Computed properties of CaPdCuP2 (I-4m2)

CaPdCuP2 was derived from CaPdNiP2 (I-4m2) by replacing Ni by Cu.

r2SCAN: meta-GGA DFT, gave the structure
PBEsol: plane-wave DFT, relaxed for itself

Computing times, on virtual CPUs of a shared AMD EPYC server
Method | k-points | One run
r2SCAN | 10×10×10 | 55 s on 1 CPU
PBEsol | 10×10×10 | 39 s on 1 CPU
r2SCAN+SOC | 10×10×10 | 1.9 min on 1 CPU
HSE06 | 8×8×8 | 1.9 min on 4 CPUs
One run is the wall time to compute the 5-atom cell from scratch, at fixed geometry with those k-points, plus any analysis of its bands, orbitals and charges, which differs between methods.

The formation energy's elemental references include orthorhombic P. The plasma energy is the unscreened one, from the bands' slopes on the Fermi surface, which was sampled on a fine grid of its own, and not on the k-mesh. It is not the plasmon's energy, which is shifted by transitions between bands. Among metals that have been measured, Drude fits to optical data mostly come within 10% of such values for simple and noble metals. They are up to about 40% lower for transition metals and their compounds, and lower still for strongly correlated ones. The mean over directions is a root mean square. The resistivity is only the part that phonons cause in a perfect, ordered crystal, by the Boltzmann equation with harmonic phonons and no thermal expansion. In tests, half of 74 compounds measured 1.1 to 2 times r2SCAN's value, or 1.2 to 2.1 times PBEsol's, in part from their defects. A quarter measured more, carbides often several times as much, and a few about a third less than was computed. The mean over directions is the inverse of the mean conductivity, and is near a polycrystal's value.

{"space_group": "I-4m2 (No. 119)", "abc_angstrom": [4.048, 4.048, 9.793], "angles": [90, 90, 90], "sites": [["P", "4e", 0, 0, 0.387], ["Ca", "2a", 0, 0, 0], ["Cu", "2c", 0, 0.5, 0.25], ["Pd", "2d", 0.5, 0, 0.25]]}

Property | r2SCAN | PBEsol
Formation energy (eV/atom) | −0.808 | −0.792
Volume per atom (Å³) | 16.05 | 15.66
Resistivity from phonons at 300 K (mean over directions), in μΩ cm | 16.8 | 15.0
Drude plasma energy (mean over directions), in eV | 4.55 | 4.52

It has no band gap in r2SCAN. It has none in HSE06 either.

At 0 K, r2SCAN finds no imaginary vibration in a supercell of 320 atoms.